Relaxed structures: Al4PSb3

Shear strain was applied to Al4PSb3 between [001] and [110]. The strain is the decrease of the right angle between them, in hundredths of a radian. Indices refer to the conventional cell of the ordered crystal (P-4m2). On the cubic axes of the simpler crystal in which P and Sb aren't told apart, [001] is of the type <100> and [110] is of the type <100>. Only the atoms relaxed in the strained cells.

Al4PSb3 (P-4m2), +1.5% shear strain between [001] and [110], relaxed in PBEsol (VASP):
{"group": "C2", "cell": {"a": 5.994, "b": 5.994, "c": 11.959, "beta": 90.86}, "sites": [["Al", "4c", 0.2491, 0.7506, 0.3963], ["Al", "4c", 0.2497, 0.2517, 0.1325], ["P", "2b", 0, 0.9997, 0.5], ["Sb", "2a", 0, 0.9989, 0], ["Sb", "4c", 0.0011, 0.4984, 0.7356]]}

Al4PSb3 (P-4m2), +3% shear strain between [001] and [110], relaxed in PBEsol (VASP):
{"group": "C2", "cell": {"a": 5.995, "b": 5.994, "c": 11.96, "beta": 91.72}, "sites": [["Al", "4c", 0.2482, 0.7513, 0.3963], ["Al", "4c", 0.2493, 0.2534, 0.1325], ["P", "2b", 0, 0.9994, 0.5], ["Sb", "2a", 0, 0.9977, 0], ["Sb", "4c", 0.0023, 0.4967, 0.7356]]}

Al4PSb3 (P-4m2), +4.5% shear strain between [001] and [110], relaxed in PBEsol (VASP):
{"group": "C2", "cell": {"a": 5.996, "b": 5.994, "c": 11.962, "beta": 92.58}, "sites": [["Al", "4c", 0.2472, 0.7519, 0.3963], ["Al", "4c", 0.249, 0.2552, 0.1325], ["P", "2b", 0, 0.999, 0.5], ["Sb", "2a", 0, 0.9966, 0], ["Sb", "4c", 0.0034, 0.4951, 0.7356]]}
